PdSiSe3 (C2/m)

This crystal was modelled from PdGeSe3 (C2/m) by replacing Ge by Si.

How was it computed?
Structure relaxed by r2SCAN+rVV10 in the program VASP. Also run on that structure: the hybrid HSE06 (VASP) and mTASK (VASP). Relaxed separately: rev-vdW-DF2 (VASP).

Computing times, on virtual CPUs of a shared Intel Xeon server
Method | k-points | One run
r2SCAN+rVV10 (VASP) | 7×7×3 | 3.3 min on 4 CPUs
rev-vdW-DF2 (VASP) | 7×7×3 | 2.6 min on 8 CPUs
mTASK (VASP) | 7×7×3 | 8.8 min on 1 CPU
r2SCANh (VASP) | 4×4×2 | 9 min on 16 CPUs
HSE06 (VASP) | 4×4×2 | 9.3 min on 16 CPUs
One run is the wall time to compute the 10-atom cell from scratch, at fixed geometry with those k-points, plus any analysis of its bands, orbitals and charges, which differs between methods.

Optical values are for the mean permittivity over polarisations, from direct transitions, broadened by 0.1 eV or more, and lack excitons, local fields and phonons. They have a k-mesh of their own (10×10×4), which can leave them a few per cent off. For HSE06 they come from the transitions of r2SCAN+rVV10, all moved by the difference between the direct gaps, which can jump by a few tenths of an eV where that gap changes its k-point or its bands. The onset of absorption is not the band gap. In tests on known crystals, it was typically 23% too low in PBEsol and 8% too low in r2SCAN, but 9% too high with the hybrid HSE06. In tests on transparent crystals, the index at 589 nm was typically 11% too high in PBEsol and 6% too high in r2SCAN, and 3 or 4% off with the hybrid HSE06. In tests on known crystals, the index and extinction at 193 nm were typically 0.1 off, and at times 0.6. A method whose gap is too narrow can find absorption in a crystal that is really transparent at that wavelength. mTASK is a more strongly nonlocal form of the meta-GGA TASK, made for the gaps of low-dimensional materials.

What does the calculation predict?
Property | r2SCAN+rVV10 | HSE06 | rev-vdW-DF2 | mTASK
Band gap (eV) | 1.13 | 1.85 | 0.79 | 1.61
Formation energy (eV/atom) | −0.456 | n/a | −0.356 | n/a
Volume per atom (Å³) | 23.94 | n/a | 23.89 | n/a
Onset of strong absorption (10 per μm), in eV | 1.80 | 2.41 | 1.50 | 2.19
Reflectance at 589 nm (%) | 33.5 | 30.1 | 41.7 | 29.6
Refractive index at 589 nm | 3.59 | 3.43 | 4.27 | 3.36
Extinction coefficient at 193 nm | 1.66 | 1.83 | 1.87 | 1.29
Harmonic-mean electron mass (m_e) | 0.380 | n/a | n/a | 0.532
Harmonic-mean hole mass (m_e) | n/a | n/a | n/a | 1.09

In r2SCAN+rVV10 the gap is indirect; the valence edge is mainly Se p; the conduction edge is mainly Pd d and Se p.

Where are the atoms?
The crystal is monoclinic (C2/m). Its primitive cell in POSCAR format:
PdSiSe3
1.0
0 -3.5819 0
-7.3114 1.7909 0.1194
2.4027 0 -9.1806
Si Se Pd
2 6 2
Direct
0.5854 0.1709 0.8033
0.4146 0.8291 0.1967
0.8713 0.7427 0.04
0.1287 0.2573 0.96
0.6788 0.3575 0.6448
0.3212 0.6425 0.3552
0.5758 0.1517 0.2881
0.4242 0.8483 0.7119
0.8902 0.7803 0.5287
0.1098 0.2197 0.4713

Si has 4 Se at 2.28 to 2.31 Å; Pd has 4 Se at 2.45 to 2.46 Å.